Computed properties of Fe2CoPdNi4 (P4/mmm)

This crystal was built from FePdNi2 (P4/mmm; itself made from Ni3Fe by substitution) by making a 1 + 1 superlattice of Pd and Co (110) planes.

We optimised the atoms and lattice with plane-wave PBEsol in VASP, keeping the symmetry. We then ran the hybrid HSE06 (VASP) on the result.

Computing times, on virtual CPUs of a shared AMD EPYC server
Method | k-points | One run
PBEsol (VASP) | 10×7×7 | not given
r2SCAN (VASP) | 10×7×7 | not given
MS1 (VASP) | 10×7×7 | not given
HSE06 (VASP) | 10×6×6 | not given
PBEsol+DMFT (w2dynamics) | 14×10×10 | 17 min on 16 CPUs
One run is the wall time to compute the 8-atom cell from scratch, at fixed geometry with those k-points, plus any analysis of its bands, orbitals and charges, which differs between methods. HSE06 (VASP) takes its exact exchange from every second k-point along each axis. DMFT's k-points and times are for primitive cells, which can have fewer atoms, and one run covers its bands and all the iterations of its loop.

The anisotropy is the energy with the spins across an axis, as a mean over such directions, less that with them along it. Here that axis is the crystal's main axis of symmetry. It is the spin-orbit part alone, with no dipolar or shape energy, for a perfectly ordered crystal at 0 K, from the magnetic force theorem on a finer k-mesh than the one listed (in the first method, 18×13×13). In tests on 17 metals, PBEsol gave the measured sign for 16, but came within a factor of two for only 10. HSE06 tends to make a metal's bands too wide and its moments too large, so a GGA is often nearer to measurement. Bulk Fe2CoPdNi4 (1 + 1 superlattice) was computed with parallel spins. At its relaxed geometry under PBEsol, one antiparallel start ends about 85 meV per magnetic atom higher, and no other order was tried.

data_Fe2CoPdNi4
_symmetry_space_group_name_H-M 'P4/mmm'
_symmetry_Int_Tables_number 123
_cell_length_a 5.023
_cell_length_b 5.023
_cell_length_c 3.551
_cell_angle_alpha 90
_cell_angle_beta 90
_cell_angle_gamma 90
loop_
_atom_site_label
_atom_site_fract_x
_atom_site_fract_y
_atom_site_fract_z
Fe1 0 0.5 0
Ni1 0.2564 0.2564 0.5
Co1 0.5 0.5 0
Pd1 0 0 0

Property | Method and value
Formation energy (eV/atom) | PBEsol gives −0.039
Spin moment per atom (μB) | PBEsol gives 1.27, HSE06 gives 1.44
Volume per atom (Å³) | PBEsol gives 11.20
Magnetocrystalline anisotropy (positive for an easy axis), in meV/atom | PBEsol gives 0.025

It has no band gap in PBEsol, and the states at the Fermi level are mainly Ni d and Fe d. It has none in HSE06 either. LDA in the program GPAW has no result, as it didn't converge within the allowed steps. Dynamical mean-field theory (PBEsol+DMFT in w2dynamics; U = 7.3 eV and J = 0.88 eV on Co d; U = 6.6 eV and J = 0.82 eV on Fe d; U = 8.5 eV and J = 0.93 eV on Ni d; U = 5.1 eV and J = 0.7 eV on Pd d) describes the paramagnet at 600 K. Such results depend on U and J. The paramagnet is a bad metal, in which d electrons of Fe scatter too strongly to form quasiparticles, so it has no mass enhancement. It has unscreened d moments of up to 2.6 μB.

At 0 K, the machine-learned potential MACE-MPA-0 finds no imaginary vibration in a supercell of 64 atoms.